Relaxed structures: Hf2ZrTiN4Br4

Biaxial strain was applied to a sheet of Hf2ZrTiN4Br4 in its plane. Positive strain is tensile. Only the atoms relaxed in the strained cells.

A sheet of Hf2ZrTiN4Br4, relaxed in r2SCAN (VASP):
12
Lattice="5.3794 0.0078 0 -0.7564 5.3259 0 0 0 18.7989" pbc="T T F"
Br 2.669 0.022 6.499
Br -0.358 2.645 6.499
Hf 3.845 1.337 8.579
Hf 0.778 3.996 8.579
N 2.343 2.703 9.139
N 4.592 5.298 9.139
N 4.98 2.689 9.745
N 1.954 5.311 9.745
Ti 3.467 4 10.166
Zr 1.156 1.333 10.36
Br 2.371 2.735 12.303
Br 4.564 5.265 12.303

A sheet of Hf2ZrTiN4Br4, relaxed in LDA (GPAW):
12
Lattice="5.3081 -0.0017 0 -0.7556 5.254 0 0 0 18.7989" pbc="T T F"
Br 2.636 0.015 6.53
Br -0.36 2.611 6.53
Hf 3.792 1.312 8.586
Hf 0.76 3.94 8.586
N 2.302 2.656 9.148
N 4.526 5.222 9.148
N 4.909 2.644 9.757
N 1.92 5.234 9.757
Ti 3.414 3.939 10.165
Zr 1.138 1.313 10.339
Br 2.341 2.701 12.256
Br 4.488 5.177 12.256

A sheet of Hf2ZrTiN4Br4, +0.75% biaxial strain in its plane, relaxed in r2SCAN (VASP):
12
Lattice="5.4196 0.0077 0 -0.7622 5.3657 0 0 0 18.7989" pbc="T T F"
Br 2.687 0.023 6.517
Br -0.359 2.663 6.517
Hf 3.874 1.347 8.592
Hf 0.783 4.026 8.592
N 2.361 2.724 9.138
N 4.625 5.336 9.138
N 5.017 2.709 9.745
N 1.969 5.351 9.745
Ti 3.493 4.03 10.155
Zr 1.164 1.343 10.346
Br 2.388 2.755 12.286
Br 4.598 5.305 12.286

A sheet of Hf2ZrTiN4Br4, +0.75% biaxial strain in its plane, relaxed in LDA (GPAW):
12
Lattice="5.3479 -0.0017 0 -0.7613 5.2934 0 0 0 18.7989" pbc="T T F"
Br 2.653 0.017 6.548
Br -0.36 2.629 6.548
Hf 3.821 1.322 8.6
Hf 0.766 3.97 8.6
N 2.32 2.677 9.147
N 4.56 5.261 9.147
N 4.945 2.664 9.757
N 1.934 5.274 9.757
Ti 3.44 3.969 10.153
Zr 1.147 1.323 10.325
Br 2.359 2.722 12.238
Br 4.521 5.216 12.238

A sheet of Hf2ZrTiN4Br4, +1.5% biaxial strain in its plane, relaxed in r2SCAN (VASP):
12
Lattice="5.4599 0.0078 0 -0.7678 5.4057 0 0 0 18.7989" pbc="T T F"
Br 2.706 0.025 6.534
Br -0.359 2.682 6.534
Hf 3.903 1.357 8.605
Hf 0.789 4.056 8.605
N 2.379 2.745 9.137
N 4.659 5.375 9.137
N 5.055 2.729 9.744
N 1.983 5.391 9.744
Ti 3.519 4.06 10.144
Zr 1.173 1.353 10.333
Br 2.406 2.776 12.27
Br 4.632 5.344 12.27

A sheet of Hf2ZrTiN4Br4, +1.5% biaxial strain in its plane, relaxed in LDA (GPAW):
12
Lattice="5.3877 -0.0017 0 -0.767 5.3328 0 0 0 18.7989" pbc="T T F"
Br 2.67 0.019 6.567
Br -0.36 2.646 6.567
Hf 3.849 1.332 8.613
Hf 0.772 3.999 8.613
N 2.338 2.698 9.145
N 4.593 5.299 9.145
N 4.983 2.683 9.756
N 1.948 5.313 9.756
Ti 3.466 3.998 10.14
Zr 1.155 1.333 10.311
Br 2.377 2.742 12.221
Br 4.554 5.254 12.221

A sheet of Hf2ZrTiN4Br4, +2.25% biaxial strain in its plane, relaxed in r2SCAN (VASP):
12
Lattice="5.5003 0.0078 0 -0.7735 5.4456 0 0 0 18.7989" pbc="T T F"
Br 2.723 0.027 6.551
Br -0.36 2.7 6.551
Hf 3.932 1.367 8.618
Hf 0.795 4.086 8.618
N 2.398 2.766 9.136
N 4.693 5.414 9.136
N 5.093 2.749 9.744
N 1.997 5.432 9.744
Ti 3.545 4.09 10.132
Zr 1.182 1.363 10.319
Br 2.423 2.796 12.253
Br 4.667 5.384 12.253

A sheet of Hf2ZrTiN4Br4, +2.25% biaxial strain in its plane, relaxed in LDA (GPAW):
12
Lattice="5.4275 -0.0017 0 -0.7726 5.3722 0 0 0 18.7989" pbc="T T F"
Br 2.688 0.022 6.585
Br -0.36 2.664 6.585
Hf 3.877 1.342 8.627
Hf 0.777 4.029 8.627
N 2.356 2.718 9.144
N 4.626 5.337 9.144
N 5.02 2.703 9.756
N 1.963 5.353 9.756
Ti 3.491 4.028 10.128
Zr 1.164 1.343 10.297
Br 2.395 2.763 12.203
Br 4.588 5.293 12.203
